Relaxed structures: B4P3Sb

In B4P3Sb, every Sb atom was replaced by As or Bi. Each began in the structure of B4P3Sb, and the atoms and the lattice relaxed within its symmetry.

B4P3Sb (Amm2), relaxed in LDA (GPAW):
{"group": "Amm2", "cell": {"a": 3.294, "b": 6.608, "c": 9.361}, "sites": [["B", "2b", 0.5, 0, 0.5183], ["B", "2b", 0.5, 0, 0.9988], ["B", "4d", 0, 0.2333, 0.7421], ["P", "2a", 0, 0, 0.8725], ["P", "4e", 0.5, 0.2462, 0.6254], ["Sb", "2a", 0, 0, 0.3754]]}

B4P3Sb (Amm2), relaxed in revTPSS (VASP):
{"group": "Amm2", "cell": {"a": 3.324, "b": 6.677, "c": 9.461}, "sites": [["B", "2b", 0.5, 0, 0.5197], ["B", "2b", 0.5, 0, 0.9984], ["B", "4d", 0, 0.2324, 0.7417], ["P", "2a", 0, 0, 0.8722], ["P", "4e", 0.5, 0.2459, 0.6255], ["Sb", "2a", 0, 0, 0.3755]]}

B4P3As (Amm2), relaxed in PBEsol (VASP):
{"group": "Amm2", "cell": {"a": 3.242, "b": 6.485, "c": 9.173}, "sites": [["As", "2a", 0, 0, 0.3754], ["B", "2b", 0.5, 0, 0.507], ["B", "2b", 0.5, 0, 0.9997], ["B", "4d", 0, 0.243, 0.7467], ["P", "2a", 0, 0, 0.8744], ["P", "4e", 0.5, 0.2488, 0.6251]]}

B4P3As (Amm2), relaxed in revTPSS (VASP):
{"group": "Amm2", "cell": {"a": 3.248, "b": 6.498, "c": 9.192}, "sites": [["As", "2a", 0, 0, 0.3754], ["B", "2b", 0.5, 0, 0.5071], ["B", "2b", 0.5, 0, 0.9997], ["B", "4d", 0, 0.2429, 0.7467], ["P", "2a", 0, 0, 0.8743], ["P", "4e", 0.5, 0.2488, 0.6251]]}

B4P3As (Amm2), relaxed in LDA (CP2K):
{"group": "Amm2", "cell": {"a": 3.217, "b": 6.435, "c": 9.102}, "sites": [["As", "2a", 0, 0, 0.3754], ["B", "2b", 0.5, 0, 0.5067], ["B", "2b", 0.5, 0, 0.9997], ["B", "4d", 0, 0.2432, 0.7468], ["P", "2a", 0, 0, 0.8744], ["P", "4e", 0.5, 0.2489, 0.6251]]}

B4P3Bi (Amm2), relaxed in PBEsol (VASP):
{"group": "Amm2", "cell": {"a": 3.348, "b": 6.742, "c": 9.553}, "sites": [["B", "2b", 0.5, 0, 0.5246], ["B", "2b", 0.5, 0, 0.9982], ["B", "4d", 0, 0.2275, 0.7397], ["Bi", "2a", 0, 0, 0.3747], ["P", "2a", 0, 0, 0.8717], ["P", "4e", 0.5, 0.2444, 0.6258]]}

B4P3Bi (Amm2), relaxed in LDA (GPAW):
{"group": "Amm2", "cell": {"a": 3.325, "b": 6.692, "c": 9.482}, "sites": [["B", "2b", 0.5, 0, 0.524], ["B", "2b", 0.5, 0, 0.9983], ["B", "4d", 0, 0.228, 0.7399], ["Bi", "2a", 0, 0, 0.3747], ["P", "2a", 0, 0, 0.8717], ["P", "4e", 0.5, 0.2445, 0.6258]]}

B4P3Bi (Amm2), relaxed in revTPSS (VASP):
{"group": "Amm2", "cell": {"a": 3.353, "b": 6.77, "c": 9.591}, "sites": [["B", "2b", 0.5, 0, 0.5262], ["B", "2b", 0.5, 0, 0.9977], ["B", "4d", 0, 0.2263, 0.7392], ["Bi", "2a", 0, 0, 0.3745], ["P", "2a", 0, 0, 0.8713], ["P", "4e", 0.5, 0.2441, 0.6259]]}

B4P3As (Amm2), held on the lattice of B4P3Sb, relaxed in r2SCAN (VASP):
{"group": "Amm2", "cell": {"a": 3.331, "b": 6.683, "c": 9.472}, "sites": [["As", "2a", 0, 0, 0.3756], ["B", "2b", 0.5, 0, 0.5067], ["B", "2b", 0.5, 0, 0.9995], ["B", "4d", 0, 0.2432, 0.747], ["P", "2a", 0, 0, 0.874], ["P", "4e", 0.5, 0.2481, 0.6251]]}

B4P3As (Amm2), held on the lattice of B4P3Sb, relaxed in PBEsol (VASP):
{"group": "Amm2", "cell": {"a": 3.321, "b": 6.663, "c": 9.44}, "sites": [["As", "2a", 0, 0, 0.3755], ["B", "2b", 0.5, 0, 0.5069], ["B", "2b", 0.5, 0, 0.9996], ["B", "4d", 0, 0.243, 0.7469], ["P", "2a", 0, 0, 0.8741], ["P", "4e", 0.5, 0.2483, 0.625]]}

B4P3As (Amm2), held on the lattice of B4P3Sb, relaxed in revTPSS (VASP):
{"group": "Amm2", "cell": {"a": 3.325, "b": 6.677, "c": 9.46}, "sites": [["As", "2a", 0, 0, 0.3755], ["B", "2b", 0.5, 0, 0.507], ["B", "2b", 0.5, 0, 0.9995], ["B", "4d", 0, 0.2429, 0.7469], ["P", "2a", 0, 0, 0.874], ["P", "4e", 0.5, 0.2483, 0.625]]}

B4P3As (Amm2), held on the lattice of B4P3Sb, relaxed in LDA (CP2K):
{"group": "Amm2", "cell": {"a": 3.299, "b": 6.612, "c": 9.368}, "sites": [["As", "2a", 0, 0, 0.3756], ["B", "2b", 0.5, 0, 0.5067], ["B", "2b", 0.5, 0, 0.9996], ["B", "4d", 0, 0.2432, 0.747], ["P", "2a", 0, 0, 0.8741], ["P", "4e", 0.5, 0.2484, 0.625]]}
